Orthorhombic TaCd from first principles

This crystal was derived from TaAu (Cmme) by replacing Au by Cd.

Method
VASP relaxed the cell in r2SCAN, with PBE PAW potentials (Cd, Ta_pv), a 500 eV cutoff, Gaussian smearing of 0.1 eV. That geometry also served for the hybrid HSE06 (VASP). A copy was also relaxed with PBEsol (VASP).

Computing times, on virtual CPUs of a shared Intel Xeon server
Method | k-points | One run
r2SCAN (VASP) | 13×13×4 | 4.7 min on 2 CPUs
PBEsol (VASP) | 13×13×4 | 1.9 min on 1 CPU
r2SCAN+rVV10 (VASP) | 13×13×4 | 8.2 min on 2 CPUs
OFR2 (VASP) | 13×13×4 | 4.4 min on 1 CPU
HSE06 (VASP) | 12×12×4 | 16 min on 16 CPUs
RPA@r2SCAN (VASP) | n/a | 91 min on 16 CPUs
One run is the wall time to compute the 4-atom cell from scratch, at fixed geometry with those k-points, plus any analysis of its bands, orbitals and charges, which differs between methods. HSE06 (VASP) takes its exact exchange from every second k-point along each axis. The RPA's time for a cell covers about twenty starts of its program, on the primitive cell and several k-meshes, which count as one run.

The Fermi velocity is from interpolated bands, which at times puts it 10 to 20% too low. HSE06 tends to make a metal's bands too wide and its moments too large, so a GGA is often nearer to measurement. The density of states is a broadened average over interpolated bands, and can be 20% or more from the value at the Fermi level itself.

Structure
data_TaCd
_symmetry_space_group_name_H-M 'Cmme'
_symmetry_Int_Tables_number 67
_cell_length_a 3.514
_cell_length_b 4.589
_cell_length_c 9.509
_cell_angle_alpha 90
_cell_angle_beta 90
_cell_angle_gamma 90
loop_
_atom_site_label
_atom_site_fract_x
_atom_site_fract_y
_atom_site_fract_z
Ta1 0 0.75 0.1156
Cd1 0 0.25 0.3692

Stability
At 0 K, r2SCAN finds almost no stiffness against one strain, though local-orbital LDA in the program SIESTA finds no imaginary vibration at the zone centre. In r2SCAN it is unstable against its elements. The RPA's numerical error is about 5 meV per atom in a crystal with a clear gap and 15 in one without, or at times three times that, so it doesn't resolve smaller differences. In RPA@r2SCAN (VASP), at the r2SCAN geometry, this crystal's formation energy from the elements is 0.088 eV/atom.

Properties
Property | r2SCAN | HSE06 | PBEsol
Formation energy (eV/atom) | 0.098 | n/a | 0.099
Volume per atom (Å³) | 19.17 | n/a | 18.70
Density of states at E_F (states/eV per atom) | 0.45 | 0.33 | 0.51
Highest phonon at Γ (cm⁻¹) | n/a | n/a | 181
Mean Fermi velocity (10⁵ m/s) | 5.5 | 7.0 | 5.0

It has no band gap in r2SCAN, and the states at the Fermi level are mainly Ta d. It has none in HSE06 either. The machine-learned potential MACE-MPA-0 disagrees on the highest TO phonon at Γ, giving 132 cm⁻¹.